Relaxed structures: HfVO4

Films of HfVO4 with (100) faces were cut to different thicknesses. Each has the bulk's composition, and bare surfaces. The in-plane lattice was held at the bulk's, and all atoms relaxed.

HfVO4 (P-421m), spin-polarized, relaxed in PBEsol (Quantum ESPRESSO):
{"group": "P-42_1m", "cell": {"a": 4.664, "c": 6.069}, "sites": [["Hf", "2c", 0, 0.5, 0.1275], ["O", "4e", 0.1907, 0.6907, 0.8596], ["O", "4e", 0.203, 0.703, 0.3947], ["V", "2c", 0, 0.5, 0.6137]]}

The (100) surface of HfVO4 (P-421m), 4.7 Å film, spin-polarized, relaxed in PBEsol (Quantum ESPRESSO):
12
Lattice="4.6644 0 0 0 6.0687 0 0 0 17.2239" pbc="T T F"
O 3.014 3.663 6.445
O 3.233 0.838 6.609
V 2.598 2.278 7.462
Hf 2.498 5.277 7.504
O 1.336 0.831 8.183
O 1.313 3.703 8.294
O 3.645 2.365 8.93
O 3.669 5.238 9.04
Hf 0.166 0.792 9.72
V 0.266 3.791 9.761
O 0.901 5.23 10.614
O 0.682 2.405 10.779

The (100) surface of HfVO4 (P-421m), 7.0 Å film, spin-polarized, relaxed in PBEsol (Quantum ESPRESSO):
18
Lattice="4.6644 0 0 0 6.0687 0 0 0 19.5552" pbc="T T F"
O 2.899 3.649 6.439
O 3.057 0.869 6.529
V 2.511 2.268 7.427
Hf 2.335 5.279 7.529
O 1.277 0.866 8.2
O 1.241 3.735 8.294
O 3.626 2.364 8.838
O 3.683 5.268 8.917
Hf 0 0.797 9.778
V 0 3.709 9.778
O 0.981 5.268 10.638
O 1.039 2.364 10.717
O 3.423 3.735 11.261
O 3.387 0.866 11.355
Hf 2.329 5.279 12.026
V 2.154 2.268 12.128
O 1.607 0.869 13.026
O 1.765 3.649 13.116

The (100) surface of HfVO4 (P-421m), 9.3 Å film, spin-polarized, relaxed in PBEsol (Quantum ESPRESSO):
24
Lattice="4.6644 0 0 0 6.0687 0 0 0 21.8865" pbc="T T F"
O 2.91 3.603 6.429
O 3.132 0.854 6.535
V 2.569 2.234 7.446
Hf 2.399 5.26 7.521
O 1.322 0.848 8.163
O 1.309 3.704 8.314
O 3.694 2.352 8.804
O 3.76 5.252 8.873
Hf 0.112 0.783 9.812
V 0.074 3.712 9.761
O 0.986 5.237 10.643
O 1.054 2.354 10.694
O 3.318 0.832 11.244
O 3.387 3.714 11.192
V 2.406 2.357 12.125
Hf 2.445 5.285 12.074
O 1.428 0.816 13.014
O 1.362 3.717 13.082
O 3.641 2.364 13.572
O 3.655 5.221 13.724
Hf 0.067 0.808 14.366
V 0.237 3.835 14.44
O 0.799 5.215 15.351
O 0.578 2.466 15.457
